Relaxed structures: TiCr5

In TiCr5, every Cr atom was replaced by Zr or Nb. Each began in the structure of TiCr5, and the atoms and the lattice relaxed within its symmetry.

TiCr5 (C2/m), relaxed in BLYP (VASP):
{"group": "C2/m", "cell": {"a": 8.807, "b": 4.136, "c": 5.075, "beta": 125.06}, "sites": [["Cr", "2c", 0, 0, 0.5], ["Cr", "4i", 0.1611, 0.5, 0.8316], ["Cr", "4i", 0.1735, 0.5, 0.3443], ["Ti", "2a", 0, 0, 0]]}

TiCr5 (C2/m), relaxed in r2SCAN-L (VASP):
{"group": "C2/m", "cell": {"a": 8.663, "b": 4.061, "c": 4.987, "beta": 125.0}, "sites": [["Cr", "2c", 0, 0, 0.5], ["Cr", "4i", 0.1607, 0.5, 0.8313], ["Cr", "4i", 0.1743, 0.5, 0.3456], ["Ti", "2a", 0, 0, 0]]}

TiCr5 (C2/m), relaxed in HISS (our DFT code):
{"group": "C2/m", "cell": {"a": 8.566, "b": 4.081, "c": 4.869, "beta": 124.07}, "sites": [["Cr", "2c", 0, 0, 0.5], ["Cr", "4i", 0.1588, 0.5, 0.8349], ["Cr", "4i", 0.1769, 0.5, 0.3526], ["Ti", "2a", 0, 0, 0]]}

TiZr5 (C2/m), unstable to distortion according to a learned potential, relaxed in PBEsol (our DFT code):
{"group": "C2/m", "cell": {"a": 9.343, "b": 5.192, "c": 6.072, "beta": 120.95}, "sites": [["Ti", "2a", 0, 0, 0], ["Zr", "2c", 0, 0, 0.5], ["Zr", "4i", 0.162, 0.5, 0], ["Zr", "4i", 0.1746, 0.5, 0.5141]]}

TiZr5 (C2/m), unstable to distortion according to a learned potential, relaxed in r2SCAN-L (VASP):
{"group": "C2/m", "cell": {"a": 9.63, "b": 5.25, "c": 6.16, "beta": 121.5}, "sites": [["Ti", "2a", 0, 0, 0], ["Zr", "2c", 0, 0, 0.5], ["Zr", "4i", 0.1611, 0.5, 0.0013], ["Zr", "4i", 0.1773, 0.5, 0.5184]]}

TiZr5 (C2/m), unstable to distortion according to a learned potential, relaxed in HISS (our DFT code) (doubtful: it relaxed to a cell whose proportions differ from the given one's by over 8%):
{"group": "C2/m", "cell": {"a": 10.328, "b": 5.135, "c": 6.135, "beta": 122.86}, "sites": [["Ti", "2a", 0, 0, 0], ["Zr", "2c", 0, 0, 0.5], ["Zr", "4i", 0.1507, 0.5, 0.9922], ["Zr", "4i", 0.2028, 0.5, 0.5426]]}

TiZr5 (C2/m), unstable to distortion according to a learned potential, relaxed in HSE06 (our DFT code):
{"group": "C2/m", "cell": {"a": 10.018, "b": 5.121, "c": 6.148, "beta": 122.08}, "sites": [["Ti", "2a", 0, 0, 0], ["Zr", "2c", 0, 0, 0.5], ["Zr", "4i", 0.1504, 0.5, 0.9867], ["Zr", "4i", 0.1973, 0.5, 0.527]]}

TiNb5 (C2/m), relaxed in PBEsol (our DFT code):
{"group": "C2/m", "cell": {"a": 9.767, "b": 4.59, "c": 5.726, "beta": 125.85}, "sites": [["Nb", "2c", 0, 0, 0.5], ["Nb", "4i", 0.1628, 0.5, 0.8386], ["Nb", "4i", 0.1713, 0.5, 0.3446], ["Ti", "2a", 0, 0, 0]]}

TiNb5 (C2/m), relaxed in BLYP (VASP):
{"group": "C2/m", "cell": {"a": 10.005, "b": 4.679, "c": 5.917, "beta": 126.22}, "sites": [["Nb", "2c", 0, 0, 0.5], ["Nb", "4i", 0.1624, 0.5, 0.8396], ["Nb", "4i", 0.1716, 0.5, 0.3457], ["Ti", "2a", 0, 0, 0]]}

TiNb5 (C2/m), relaxed in r2SCAN-L (VASP):
{"group": "C2/m", "cell": {"a": 9.883, "b": 4.647, "c": 5.785, "beta": 125.79}, "sites": [["Nb", "2c", 0, 0, 0.5], ["Nb", "4i", 0.163, 0.5, 0.8398], ["Nb", "4i", 0.1713, 0.5, 0.3453], ["Ti", "2a", 0, 0, 0]]}

TiNb5 (C2/m), relaxed in HISS (our DFT code):
{"group": "C2/m", "cell": {"a": 9.769, "b": 4.675, "c": 5.755, "beta": 125.86}, "sites": [["Nb", "2c", 0, 0, 0.5], ["Nb", "4i", 0.1622, 0.5, 0.8446], ["Nb", "4i", 0.173, 0.5, 0.3518], ["Ti", "2a", 0, 0, 0]]}

TiNb5 (C2/m), relaxed in HSE06 (our DFT code):
{"group": "C2/m", "cell": {"a": 9.797, "b": 4.629, "c": 5.792, "beta": 126.03}, "sites": [["Nb", "2c", 0, 0, 0.5], ["Nb", "4i", 0.1619, 0.5, 0.8426], ["Nb", "4i", 0.1733, 0.5, 0.3496], ["Ti", "2a", 0, 0, 0]]}
